Monoclinic Mg3CdSn2O6 from first principles

The starting structure is that of SnO (P4/nmm), with 1/2 of the Sn replaced by Mg and 1/6 of the Sn replaced by Cd in one ordered arrangement.

How was it computed?
Structure relaxed by r2SCAN+D3(BJ) in our DFT code. Relaxed separately: rVV10 (our DFT code).

Computing times, on virtual CPUs of a shared AMD EPYC server
Method | k-points | One run
r2SCAN+D3(BJ) (our DFT code) | 5×6×5 | 1.8 min on 1 CPU
r2SCAN+D3(BJ) (VASP) | 5×6×5 | not given
rVV10 (our DFT code) | 5×6×5 | 78 s on 1 CPU
r2SCAN+rVV10 (VASP) | 5×6×5 | not given
MGGAC (VASP) | 5×6×5 | not given
HSE06+D3(BJ) (our DFT code) | 2×3×2 | 49 s on 1 CPU
HSE06+D3(BJ) (VASP) | 2×3×2 | not given
One run is the wall time to compute the 12-atom cell from scratch, at fixed geometry with those k-points, plus any analysis of its bands, orbitals and charges, which differs between methods. Semilocal runs correct the energies, forces and stresses of HSE06+D3(BJ) (our DFT code) and HSE06+D3(BJ) (VASP) for a coarse k-mesh, and a single run's time leaves them out.

Where are the atoms?
data_Mg3CdSn2O6
_symmetry_space_group_name_H-M 'Pm'
_symmetry_Int_Tables_number 6
_cell_length_a 6.471
_cell_length_b 4.138
_cell_length_c 6.787
_cell_angle_alpha 90
_cell_angle_beta 113.06
_cell_angle_gamma 90
loop_
_atom_site_label
_atom_site_fract_x
_atom_site_fract_y
_atom_site_fract_z
O1 0.8905 0.5 0.2177
O2 0.905 0 0.9343
O3 0.6106 0.5 0.6406
O4 0.7374 0 0.4051
O5 0.1138 0.5 0.8025
O6 0.2647 0 0.4597
Mg1 0.9443 0 0.2517
Mg2 0.6084 0 0.6246
Mg3 0.8725 0.5 0.9137
Cd1 0.2256 0.5 0.5379
Sn1 0.6007 0.5 0.2991
Sn2 0.2265 0 0.9131

Mg has 5 O at 1.96 to 2.22 Å; Cd has 5 O at 2.17 to 2.39 Å.

What is known of its stability?
At 0 K, rVV10 finds no imaginary vibration at the zone centre.

What does the calculation predict?
Property | r2SCAN+D3(BJ) | rVV10
Formation energy (eV/atom) | −2.006 | −1.985
Bulk modulus (GPa) | n/a | 79
Shear modulus (GPa) | n/a | 27